Relaxed structures: ZrPtSe2Te2

In ZrPtSe2Te2, one Se atom in 8 (next to 3 Zr) was replaced by P, As or I. All runs used one cell of 24 atoms, in which the atoms and the lattice relaxed.

ZrPtSe2Te2 (P3m1), relaxed in rVV10 (VASP):
{"group": "P3m1", "cell": {"a": 3.942, "c": 11.904}, "sites": [["Pt", "1a", 0, 0, 0.9954], ["Se", "1b", "1/3", "2/3", 0.363], ["Se", "1b", "1/3", "2/3", 0.8853], ["Te", "1c", "2/3", "1/3", 0.1161], ["Te", "1c", "2/3", "1/3", 0.6488], ["Zr", "1a", 0, 0, 0.4914]]}

ZrPtSe2Te2 (P3m1), relaxed in HSE06+D3(BJ) (our DFT code):
{"group": "P3m1", "cell": {"a": 3.81, "c": 11.201}, "sites": [["Pt", "1a", 0, 0, 0.9942], ["Se", "1b", "1/3", "2/3", 0.3559], ["Se", "1b", "1/3", "2/3", 0.8821], ["Te", "1c", "2/3", "1/3", 0.1191], ["Te", "1c", "2/3", "1/3", 0.6562], ["Zr", "1a", 0, 0, 0.4924]]}

P substituting for Se (next to 3 Zr) in ZrPtSe2Te2 (P3m1), 1 in 8, relaxed in r2SCAN+D3(BJ) (our DFT code):
{"group": "P3m1", "cell": {"a": 7.743, "c": 11.633}, "sites": [["P", "1a", 0, 0, 0.6283], ["Pt", "1b", "1/3", "2/3", 0.004], ["Pt", "3d", 0.3331, 0.1666, 0.0046], ["Se", "1a", 0, 0, 0.1132], ["Se", "3d", 0.0001, 0.5001, 0.1134], ["Se", "3d", 0.0018, 0.5009, 0.6374], ["Te", "1c", "2/3", "1/3", 0.354], ["Te", "1c", "2/3", "1/3", 0.8852], ["Te", "3d", 0.1661, 0.3322, 0.8838], ["Te", "3d", 0.1672, 0.3345, 0.3501], ["Zr", "1b", "1/3", "2/3", 0.5099], ["Zr", "3d", 0.3234, 0.1617, 0.5125]]}

P substituting for Se (next to 3 Zr) in ZrPtSe2Te2 (P3m1), 1 in 8, relaxed in rVV10 (VASP):
{"group": "P3m1", "cell": {"a": 7.891, "c": 11.747}, "sites": [["P", "1a", 0, 0, 0.6273], ["Pt", "1b", "1/3", "2/3", 0.0039], ["Pt", "3d", 0.3331, 0.1666, 0.0047], ["Se", "1a", 0, 0, 0.1156], ["Se", "3d", 0.0001, 0.5, 0.1157], ["Se", "3d", 0.0015, 0.5007, 0.6376], ["Te", "1c", "2/3", "1/3", 0.3539], ["Te", "1c", "2/3", "1/3", 0.8831], ["Te", "3d", 0.166, 0.3321, 0.8816], ["Te", "3d", 0.1673, 0.3347, 0.3495], ["Zr", "1b", "1/3", "2/3", 0.5104], ["Zr", "3d", 0.3219, 0.161, 0.5129]]}

P substituting for Se (next to 3 Zr) in ZrPtSe2Te2 (P3m1), 1 in 8, relaxed in HSE06+D3(BJ) (our DFT code):
{"group": "P3m1", "cell": {"a": 7.622, "c": 11.092}, "sites": [["P", "1a", 0, 0, 0.6373], ["Pt", "1b", "1/3", "2/3", 0.0041], ["Pt", "3d", 0.3331, 0.1665, 0.0051], ["Se", "1a", 0, 0, 0.1177], ["Se", "3d", 0.0002, 0.5001, 0.1178], ["Se", "3d", 0.0014, 0.5007, 0.6448], ["Te", "1c", "2/3", "1/3", 0.3475], ["Te", "1c", "2/3", "1/3", 0.88], ["Te", "3d", 0.1658, 0.3316, 0.878], ["Te", "3d", 0.1672, 0.3345, 0.3431], ["Zr", "1b", "1/3", "2/3", 0.5097], ["Zr", "3d", 0.3232, 0.1616, 0.5125]]}

As substituting for Se (next to 3 Zr) in ZrPtSe2Te2 (P3m1), 1 in 8, relaxed in r2SCAN+D3(BJ) (our DFT code):
{"group": "P3m1", "cell": {"a": 7.75, "c": 11.638}, "sites": [["As", "1a", 0, 0, 0.6386], ["Pt", "1b", "1/3", "2/3", 0.0044], ["Pt", "3d", 0.3332, 0.1666, 0.004], ["Se", "1a", 0, 0, 0.1125], ["Se", "3d", 0.0021, 0.501, 0.637], ["Se", "3d", 0.5002, 0.0004, 0.1129], ["Te", "1c", "2/3", "1/3", 0.3525], ["Te", "1c", "2/3", "1/3", 0.8847], ["Te", "3d", 0.1665, 0.3329, 0.8838], ["Te", "3d", 0.1668, 0.3336, 0.3502], ["Zr", "1b", "1/3", "2/3", 0.5091], ["Zr", "3d", 0.3277, 0.1639, 0.5114]]}

As substituting for Se (next to 3 Zr) in ZrPtSe2Te2 (P3m1), 1 in 8, relaxed in rVV10 (VASP):
{"group": "P3m1", "cell": {"a": 7.9, "c": 11.761}, "sites": [["As", "1a", 0, 0, 0.6392], ["Pt", "1b", "1/3", "2/3", 0.0045], ["Pt", "3d", 0.3332, 0.1666, 0.0041], ["Se", "1a", 0, 0, 0.1148], ["Se", "3d", 0.0019, 0.501, 0.6369], ["Se", "3d", 0.5002, 0.0004, 0.1152], ["Te", "1c", "2/3", "1/3", 0.3521], ["Te", "1c", "2/3", "1/3", 0.8828], ["Te", "3d", 0.1664, 0.3328, 0.8818], ["Te", "3d", 0.1668, 0.3336, 0.3496], ["Zr", "1b", "1/3", "2/3", 0.5093], ["Zr", "3d", 0.3274, 0.1637, 0.5114]]}

As substituting for Se (next to 3 Zr) in ZrPtSe2Te2 (P3m1), 1 in 8, relaxed in HSE06+D3(BJ) (our DFT code):
{"group": "P3m1", "cell": {"a": 7.626, "c": 11.115}, "sites": [["As", "1a", 0, 0, 0.6474], ["Pt", "1b", "1/3", "2/3", 0.0051], ["Pt", "3d", 0.3332, 0.1666, 0.0046], ["Se", "1a", 0, 0, 0.117], ["Se", "3d", 0.0018, 0.5009, 0.6442], ["Se", "3d", 0.5002, 0.0004, 0.1175], ["Te", "1c", "2/3", "1/3", 0.3457], ["Te", "1c", "2/3", "1/3", 0.8797], ["Te", "3d", 0.1663, 0.3326, 0.8784], ["Te", "3d", 0.1668, 0.3336, 0.3431], ["Zr", "1b", "1/3", "2/3", 0.5087], ["Zr", "3d", 0.328, 0.164, 0.511]]}

I substituting for Se (next to 3 Zr) in ZrPtSe2Te2 (P3m1), 1 in 8, relaxed in r2SCAN+D3(BJ) (our DFT code):
{"group": "P3m1", "cell": {"a": 7.74, "c": 12.24}, "sites": [["I", "1a", 0, 0, 0.651], ["Pt", "1b", "1/3", "2/3", 0.0113], ["Pt", "3d", 0.3337, 0.1669, 0.0082], ["Se", "1a", 0, 0, 0.1127], ["Se", "3d", 0.5007, 0.0014, 0.6264], ["Se", "3d", 0.5009, 0.0018, 0.1137], ["Te", "1c", "2/3", "1/3", 0.3443], ["Te", "1c", "2/3", "1/3", 0.8927], ["Te", "3d", 0.1656, 0.3312, 0.3527], ["Te", "3d", 0.1683, 0.3367, 0.8957], ["Zr", "1b", "1/3", "2/3", 0.5026], ["Zr", "3d", 0.348, 0.174, 0.4983]]}

I substituting for Se (next to 3 Zr) in ZrPtSe2Te2 (P3m1), 1 in 8, relaxed in rVV10 (VASP):
{"group": "P3m1", "cell": {"a": 7.893, "c": 12.205}, "sites": [["I", "1a", 0, 0, 0.6527], ["Pt", "1b", "1/3", "2/3", 0.011], ["Pt", "3d", 0.3338, 0.1669, 0.0075], ["Se", "1a", 0, 0, 0.1152], ["Se", "3d", 0.5004, 0.0008, 0.6295], ["Se", "3d", 0.5009, 0.0019, 0.1163], ["Te", "1c", "2/3", "1/3", 0.342], ["Te", "1c", "2/3", "1/3", 0.8882], ["Te", "3d", 0.1655, 0.331, 0.3514], ["Te", "3d", 0.1686, 0.3373, 0.8919], ["Zr", "1b", "1/3", "2/3", 0.5036], ["Zr", "3d", 0.3501, 0.175, 0.4992]]}

I substituting for Se (next to 3 Zr) in ZrPtSe2Te2 (P3m1), 1 in 8, relaxed in HSE06+D3(BJ) (our DFT code):
{"group": "P3m1", "cell": {"a": 7.622, "c": 11.494}, "sites": [["I", "1a", 0, 0, 0.6575], ["Pt", "1b", "1/3", "2/3", 0.0127], ["Pt", "3d", 0.3339, 0.1669, 0.0082], ["Se", "1a", 0, 0, 0.118], ["Se", "3d", 0.5006, 0.0011, 0.637], ["Se", "3d", 0.5011, 0.0022, 0.1195], ["Te", "1c", "2/3", "1/3", 0.3356], ["Te", "1c", "2/3", "1/3", 0.8845], ["Te", "3d", 0.1658, 0.3317, 0.3438], ["Te", "3d", 0.1691, 0.3382, 0.8888], ["Zr", "1b", "1/3", "2/3", 0.5035], ["Zr", "3d", 0.3476, 0.1738, 0.4988]]}
